Relaxed structures: HfNiAl

One point defect at a time was put into HfNiAl: Ni vacancy (9-fold site); Ni vacancy (6-fold site); Hf vacancy. The perfect cell has 27 atoms. Its lattice was held, and the atoms relaxed.

A neutral Ni vacancy (9-fold site) in HfNiAl (P-62m), 27-atom cell, relaxed in r2SCAN (VASP):
{"group": "R3", "cell": {"a": 11.838, "c": 10.25}, "sites": [["Al", "9b", 0.164, 0.4117, 0.0035], ["Al", "9b", 0.1656, 0.4143, 0.3322], ["Al", "9b", 0.1672, 0.4174, 0.6647], ["Hf", "9b", 0.0588, 0.8673, 0.168], ["Hf", "9b", 0.0608, 0.8657, 0.5002], ["Hf", "9b", 0.0611, 0.8625, 0.832], ["Ni", "3a", 0, 0, 0.6696], ["Ni", "3a", 0, 0, 0.9951], ["Ni", "9b", 0.0006, 0.6689, 0.3332], ["Ni", "9b", 0.0007, 0.337, 0.5001]]}

A neutral Ni vacancy (9-fold site) in HfNiAl (P-62m), 27-atom cell, relaxed in PBEsol (VASP):
{"group": "R3", "cell": {"a": 11.795, "c": 10.22}, "sites": [["Al", "9b", 0.165, 0.4124, 0.0033], ["Al", "9b", 0.1665, 0.4147, 0.3322], ["Al", "9b", 0.1682, 0.4177, 0.6649], ["Hf", "9b", 0.0593, 0.8678, 0.1682], ["Hf", "9b", 0.0612, 0.866, 0.5001], ["Hf", "9b", 0.0613, 0.8631, 0.832], ["Ni", "3a", 0, 0, 0.6683], ["Ni", "3a", 0, 0, 0.9964], ["Ni", "9b", 0.0004, 0.6685, 0.3332], ["Ni", "9b", 0.0008, 0.3369, 0.5001]]}

A neutral Ni vacancy (6-fold site) in HfNiAl (P-62m), 27-atom cell, relaxed in r2SCAN (VASP):
{"group": "R3m", "cell": {"a": 11.838, "c": 10.25}, "sites": [["Al", "9b", 0.1575, 0.0787, 0.6712], ["Al", "9b", 0.1588, 0.0794, 0.3091], ["Al", "9b", 0.1654, 0.0827, 0.0185], ["Hf", "9b", 0.0408, 0.5204, 0.831], ["Hf", "9b", 0.0635, 0.5318, 0.1631], ["Hf", "9b", 0.0659, 0.5329, 0.5059], ["Ni", "3a", 0, 0, 0.4866], ["Ni", "3a", 0, 0, 0.8503], ["Ni", "18c", 0.0043, 0.3372, 0.3334]]}

A neutral Ni vacancy (6-fold site) in HfNiAl (P-62m), 27-atom cell, relaxed in PBEsol (VASP):
{"group": "R3m", "cell": {"a": 11.795, "c": 10.22}, "sites": [["Al", "9b", 0.1584, 0.0792, 0.6713], ["Al", "9b", 0.1593, 0.0797, 0.309], ["Al", "9b", 0.166, 0.083, 0.0185], ["Hf", "9b", 0.041, 0.5205, 0.8308], ["Hf", "9b", 0.0639, 0.532, 0.1631], ["Hf", "9b", 0.0663, 0.5332, 0.506], ["Ni", "3a", 0, 0, 0.4868], ["Ni", "3a", 0, 0, 0.8502], ["Ni", "18c", 0.0043, 0.3371, 0.3334]]}

A neutral Hf vacancy in HfNiAl (P-62m), 27-atom cell, relaxed in r2SCAN (VASP):
26
Lattice="6.8348 0 3.4165 -3.4174 5.9191 3.4165 -3.4174 -5.9191 3.4165" pbc="T T T"
Ni -0.142 -0.246 2.003
Al 1.818 0.092 3.304
Al -0.829 1.621 3.304
Al -1.035 -1.793 3.7
Ni -0.002 -0.003 4.849
Hf 1.442 2.498 5.05
Hf 1.504 -2.52 5.098
Hf -2.935 0.042 5.098
Hf 4.037 -0.032 5.158
Hf -2.047 3.48 5.158
Al -0.867 -1.502 6.619
Al 1.607 0.023 6.699
Al -0.784 1.403 6.699
Ni 3.337 -1.941 6.841
Ni -3.349 1.919 6.841
Ni 3.38 2.002 6.777
Ni 0.044 3.929 6.777
Ni 0.107 -3.928 6.87
Ni -3.455 -1.871 6.87
Al 2.589 4.484 6.878
Al 2.665 -4.441 7.06
Al -5.179 0.087 7.06
Hf 1.345 -2.293 8.535
Hf -2.658 0.018 8.535
Hf 1.39 2.408 8.518
Ni 0.038 0.066 8.57

A neutral Hf vacancy in HfNiAl (P-62m), 27-atom cell, relaxed in PBEsol (VASP):
26
Lattice="6.8097 0 3.4068 -3.4048 5.8973 3.4068 -3.4048 -5.8973 3.4068" pbc="T T T"
Ni -0.149 -0.258 1.999
Al 1.817 0.099 3.287
Al -0.823 1.623 3.287
Al -1.042 -1.805 3.701
Ni -0.002 -0.004 4.837
Hf 1.435 2.485 5.034
Hf 1.495 -2.503 5.079
Hf -2.915 0.044 5.079
Hf 4.025 -0.036 5.143
Hf -2.044 3.468 5.143
Al -0.872 -1.51 6.599
Al 1.611 0.025 6.681
Al -0.784 1.407 6.681
Ni 0.109 -3.91 6.847
Ni -3.441 -1.861 6.847
Ni 3.318 -1.93 6.823
Ni -3.331 1.908 6.823
Ni 3.368 1.994 6.757
Ni 0.043 3.914 6.757
Al 2.572 4.455 6.855
Al 2.657 -4.414 7.046
Al -5.151 0.094 7.046
Hf 1.339 -2.278 8.513
Hf -2.642 0.02 8.513
Ni 0.038 0.066 8.548
Hf 1.383 2.395 8.493
